Relaxed structures: CuAlNCl

Films of CuAlNCl with (11-20) faces were cut to different thicknesses. Each has the bulk's composition, and bare surfaces. Indices refer to the conventional cell of the ordered crystal (P3m1). The in-plane lattice was held at the bulk's, and all atoms relaxed.

The (11-20) surface of CuAlNCl (P3m1), 4.9 Å film, relaxed in PBE (VASP):
12
Lattice="6.2546 0 0 0 5.6127 0 0 0 16.2469" pbc="T T F"
Cl 4.391 0.866 5.722
Cu 2.596 5.289 6.51
N 0.83 4.607 6.561
Al 0.132 0.625 6.719
N 0.473 1.81 8.123
Cu 2.47 1.856 8.123
Cl 4.036 3.54 8.123
Al 0.484 3.696 8.123
Al 0.132 0.625 9.528
N 0.83 4.607 9.685
Cu 2.596 5.289 9.736
Cl 4.391 0.866 10.525

The (11-20) surface of CuAlNCl (P3m1), 6.5 Å film, relaxed in PBE (VASP):
16
Lattice="6.2546 0 0 0 5.6127 0 0 0 17.8703" pbc="T T F"
Cl 4.404 0.915 5.741
Cu 2.599 5.354 6.531
N 0.85 4.669 6.626
Al 0.101 0.658 6.808
Cl 4.144 3.63 7.934
N 0.568 1.825 8.143
Al 0.374 3.68 8.068
Cu 2.534 1.718 8.493
Cu 2.534 4.525 9.378
N 0.568 4.631 9.727
Al 0.374 0.874 9.802
Cl 4.144 0.824 9.937
Al 0.101 3.464 11.062
N 0.85 1.863 11.245
Cu 2.599 2.548 11.339
Cl 4.404 3.721 12.129

The (11-20) surface of CuAlNCl (P3m1), 8.1 Å film, relaxed in PBE (VASP):
20
Lattice="6.2546 0 0 0 5.6127 0 0 0 19.4937" pbc="T T F"
Cl 4.437 0.933 5.702
Cu 2.61 5.382 6.477
N 0.871 4.689 6.654
Al 0.127 0.681 6.791
Cl 4.133 3.658 7.865
Al 0.367 3.714 8.105
N 0.555 1.849 8.157
Cu 2.529 1.884 8.332
Cl 4.11 0.803 9.747
Al 0.351 0.856 9.747
Cu 2.595 4.286 9.747
N 0.619 4.605 9.747
Cu 2.529 1.884 11.162
N 0.555 1.849 11.337
Al 0.367 3.714 11.389
Cl 4.133 3.658 11.629
Al 0.127 0.681 12.703
N 0.871 4.689 12.84
Cu 2.61 5.382 13.017
Cl 4.437 0.933 13.792

The (11-20) surface of CuAlNCl (P3m1), 9.7 Å film, relaxed in PBE (VASP):
24
Lattice="6.2546 0 0 0 5.6127 0 0 0 21.1172" pbc="T T F"
Cl 4.441 0.932 5.695
Cu 2.609 5.37 6.495
N 0.858 4.698 6.665
Al 0.111 0.691 6.817
Cl 4.164 3.652 7.796
Al 0.356 3.712 8.111
N 0.572 1.855 8.175
Cu 2.534 1.746 8.316
Cu 2.572 4.68 9.276
Cl 4.159 0.859 9.695
Al 0.344 0.864 9.782
N 0.641 4.617 9.761
Al 0.344 3.671 11.335
N 0.641 1.811 11.357
Cl 4.159 3.665 11.422
Cu 2.572 1.874 11.841
Cu 2.534 4.552 12.801
N 0.572 4.661 12.942
Al 0.356 0.905 13.006
Cl 4.164 0.846 13.322
Al 0.111 3.497 14.3
N 0.858 1.892 14.453
Cu 2.609 2.564 14.622
Cl 4.441 3.739 15.422
